Relaxed structures: Mg2Zn3S4Se

In Mg2Zn3S4Se, every Zn atom was replaced by Cd or Hg. Each began in the structure of Mg2Zn3S4Se, and the atoms and the lattice relaxed within its symmetry.

Mg2Cd3S4Se (R3m), held on the lattice of Mg2Zn3S4Se, relaxed in PBE (Quantum ESPRESSO):
{"group": "R3m", "cell": {"a": 3.952, "c": 48.677}, "sites": [["Cd", "3a", 0, 0, 0.1328], ["Cd", "3a", 0, 0, 0.2686], ["Cd", "3a", 0, 0, 0.7311], ["Mg", "3a", 0, 0, 0.0014], ["Mg", "3a", 0, 0, 0.5321], ["S", "3a", 0, 0, 0.0826], ["S", "3a", 0, 0, 0.484], ["S", "3a", 0, 0, 0.6809], ["S", "3a", 0, 0, 0.9533], ["Se", "3a", 0, 0, 0.2164]]}
